Relaxed structures: AlBiO3

Hydrostatic pressure was applied to AlBiO3. The atoms and the lattice relaxed at each pressure.

AlBiO3 (Pm-3m), unstable to distortion according to a learned potential, relaxed in r2SCAN+SOC (our DFT code):
{"group": "Pm-3m", "cell": {"a": 3.761}, "sites": [["Al", "1b", 0.5, 0.5, 0.5], ["Bi", "1a", 0, 0, 0], ["O", "3c", 0, 0.5, 0.5]]}

AlBiO3 (Pm-3m), unstable to distortion according to a learned potential, relaxed in PBEsol+D3 (SIESTA):
{"group": "Pm-3m", "cell": {"a": 3.754}, "sites": [["Al", "1b", 0.5, 0.5, 0.5], ["Bi", "1a", 0, 0, 0], ["O", "3c", 0, 0.5, 0.5]]}

AlBiO3 (Pm-3m), at 2.5 GPa, relaxed in r2SCAN (our DFT code):
{"group": "Pm-3m", "cell": {"a": 3.743}, "sites": [["Al", "1b", 0.5, 0.5, 0.5], ["Bi", "1a", 0, 0, 0], ["O", "3c", 0, 0.5, 0.5]]}

AlBiO3 (Pm-3m), at 2.5 GPa, relaxed in AM05 (VASP):
{"group": "Pm-3m", "cell": {"a": 3.735}, "sites": [["Al", "1b", 0.5, 0.5, 0.5], ["Bi", "1a", 0, 0, 0], ["O", "3c", 0, 0.5, 0.5]]}

AlBiO3 (Pm-3m), at 2.5 GPa, relaxed in r2SCAN+SOC (our DFT code):
{"group": "Pm-3m", "cell": {"a": 3.746}, "sites": [["Al", "1b", 0.5, 0.5, 0.5], ["Bi", "1a", 0, 0, 0], ["O", "3c", 0, 0.5, 0.5]]}

AlBiO3 (Pm-3m), at 2.5 GPa, relaxed in PBEsol+D3 (SIESTA):
{"group": "Pm-3m", "cell": {"a": 3.739}, "sites": [["Al", "1b", 0.5, 0.5, 0.5], ["Bi", "1a", 0, 0, 0], ["O", "3c", 0, 0.5, 0.5]]}

AlBiO3 (Pm-3m), at 5 GPa, relaxed in r2SCAN (our DFT code):
{"group": "Pm-3m", "cell": {"a": 3.729}, "sites": [["Al", "1b", 0.5, 0.5, 0.5], ["Bi", "1a", 0, 0, 0], ["O", "3c", 0, 0.5, 0.5]]}

AlBiO3 (Pm-3m), at 5 GPa, relaxed in PBE (our DFT code):
{"group": "Pm-3m", "cell": {"a": 3.762}, "sites": [["Al", "1b", 0.5, 0.5, 0.5], ["Bi", "1a", 0, 0, 0], ["O", "3c", 0, 0.5, 0.5]]}

AlBiO3 (Pm-3m), at 5 GPa, relaxed in AM05 (VASP):
{"group": "Pm-3m", "cell": {"a": 3.72}, "sites": [["Al", "1b", 0.5, 0.5, 0.5], ["Bi", "1a", 0, 0, 0], ["O", "3c", 0, 0.5, 0.5]]}

AlBiO3 (Pm-3m), at 5 GPa, relaxed in r2SCAN+SOC (our DFT code):
{"group": "Pm-3m", "cell": {"a": 3.732}, "sites": [["Al", "1b", 0.5, 0.5, 0.5], ["Bi", "1a", 0, 0, 0], ["O", "3c", 0, 0.5, 0.5]]}

AlBiO3 (Pm-3m), at 5 GPa, relaxed in PBEsol+D3 (SIESTA):
{"group": "Pm-3m", "cell": {"a": 3.725}, "sites": [["Al", "1b", 0.5, 0.5, 0.5], ["Bi", "1a", 0, 0, 0], ["O", "3c", 0, 0.5, 0.5]]}

AlBiO3 (Pm-3m), at 10 GPa, relaxed in r2SCAN (our DFT code):
{"group": "Pm-3m", "cell": {"a": 3.703}, "sites": [["Al", "1b", 0.5, 0.5, 0.5], ["Bi", "1a", 0, 0, 0], ["O", "3c", 0, 0.5, 0.5]]}

AlBiO3 (Pm-3m), at 10 GPa, relaxed in PBE (our DFT code):
{"group": "Pm-3m", "cell": {"a": 3.734}, "sites": [["Al", "1b", 0.5, 0.5, 0.5], ["Bi", "1a", 0, 0, 0], ["O", "3c", 0, 0.5, 0.5]]}

AlBiO3 (Pm-3m), at 10 GPa, relaxed in AM05 (VASP):
{"group": "Pm-3m", "cell": {"a": 3.694}, "sites": [["Al", "1b", 0.5, 0.5, 0.5], ["Bi", "1a", 0, 0, 0], ["O", "3c", 0, 0.5, 0.5]]}

AlBiO3 (Pm-3m), at 10 GPa, relaxed in r2SCAN+SOC (our DFT code):
{"group": "Pm-3m", "cell": {"a": 3.706}, "sites": [["Al", "1b", 0.5, 0.5, 0.5], ["Bi", "1a", 0, 0, 0], ["O", "3c", 0, 0.5, 0.5]]}

AlBiO3 (Pm-3m), at 10 GPa, relaxed in PBEsol+D3 (SIESTA):
{"group": "Pm-3m", "cell": {"a": 3.699}, "sites": [["Al", "1b", 0.5, 0.5, 0.5], ["Bi", "1a", 0, 0, 0], ["O", "3c", 0, 0.5, 0.5]]}
